Triclinic Ag5Sb2Ni3O10 from first principles

The starting structure is that of Li5Ni3Sn2O10 (P-1), with Li replaced by Ag, and Sn replaced by Sb.

Method
VASP relaxed the atoms and the lattice in PBE+U, with PBE PAW potentials (O, Ni_pv, Ag, Sb), a 520 eV cutoff, Gaussian smearing of 0.05 eV, U = 6.2 eV on Ni d and 4×5×3 k-points along the computed cell's own vectors. r2SCAN was run once at that geometry, with no U, from the same starting spins. The spins are collinear and spin–orbit coupling is left out, so no moment has an orbital part. An atom's moment is the part within a sphere round it, so the atoms' moments needn't add up to the cell's. In a test, such moments on V to Ni lay typically 0.2 to 0.4 μB from measured ordered moments. In a test, a search of spin orders like the one below ended with antiparallel spins for three in four known antiferromagnets, and with parallel ones for seven in eight ferromagnets.

Computing times, on virtual CPUs of a shared Intel Xeon server
Method | k-points | Work | Runs | Total CPU time
PBE+U (VASP) | 4×5×3 | 1 cell of 20 atoms, relaxed | 37 | 48 h
r2SCAN (VASP) | 4×5×3 | 1 cell of 20 atoms, fixed geometry | 1 | 2 h
A total includes any relaxation, mostly from another method's geometry, and further runs for band edges, spin states, other properties or references, whose cells and meshes can differ.

The atoms moved far, or the cell changed much in shape, as it relaxed. So its bonds may not be those of the starting structure. In a metal, r2SCAN tends to overstate moments. The PBE+U formation energy is against the pure elements, each relaxed by the same method but with no U on Ni. It includes the fitted corrections of Wang et al. (2021) that the Materials Project uses: −0.687 eV for each O and −2.541 eV for each Ni. In a test on known compounds, such values lay typically 0.05 eV per atom from measured enthalpies, and over 0.18 in one case of ten. It doesn't show whether the crystal is stable against other compounds.

Structure
The crystal is triclinic (P-1). Its 20-atom cell in POSCAR format:
Ag5Sb2Ni3O10
1.0
5.4717 -0.7263 0.1836
-1.741 6.5604 -0.0436
-0.9864 -3.426 7.5641
O Ni Ag Sb
10 3 5 2
Direct
0.0779 0.0011 0.834
0.9221 0.9989 0.166
0.2985 0.7448 0.9538
0.7015 0.2552 0.0462
0.0238 0.3453 0.5433
0.9762 0.6547 0.4567
0.2213 0.4301 0.1694
0.7787 0.5699 0.8306
0.4856 0.8191 0.6889
0.5144 0.1809 0.3111
0 0.5 0
0.6999 0.8837 0.9184
0.3001 0.1163 0.0816
0.5 0.5 0.5
0.2434 0.9254 0.389
0.7566 0.0746 0.611
0.3725 0.2777 0.7617
0.6275 0.7223 0.2383
0.0996 0.6913 0.7179
0.9004 0.3087 0.2821

Spin moments in μB, in the same order of atoms:
PBE+U: 0.04 0.04 0.03 0.03 0.00 0.00 0.00 0.00 0.03 0.03 −1.72 1.78 1.78 0.00 0.00 0.00 0.00 0.00 0.00 0.00
r2SCAN: 0.07 0.07 0.07 0.07 0.01 0.01 0.02 0.02 0.05 0.05 −1.30 1.65 1.65 0.00 0.01 0.01 0.01 0.01 0.00 0.00

Results
Net spin moment of the 20-atom cell: PBE+U gives 2.10 μB, r2SCAN gives 2.57 μB
Formation energy: PBE+U gives −1.029 eV/atom
Volume: PBE+U gives 13.17 Å³ per atom

In PBE+U the state given has antiparallel spins that don't cancel, and no gap or one of under 0.1 eV. Its spins started with sizes of 1 μB on Ni. The crystal was first relaxed from a start with parallel spins, and two other patterns of signs were then tried at that geometry. The lower lay 11 meV per atom of Ni below the first state, so it was relaxed in its turn and is the one given. The first had parallel spins, with a net moment of 5.88 μB for this cell. An order that wasn't tried may lie lower. The relaxation kept the symmetry of the atoms and their starting spins. Any distortions of under 0.02 Å were then averaged out.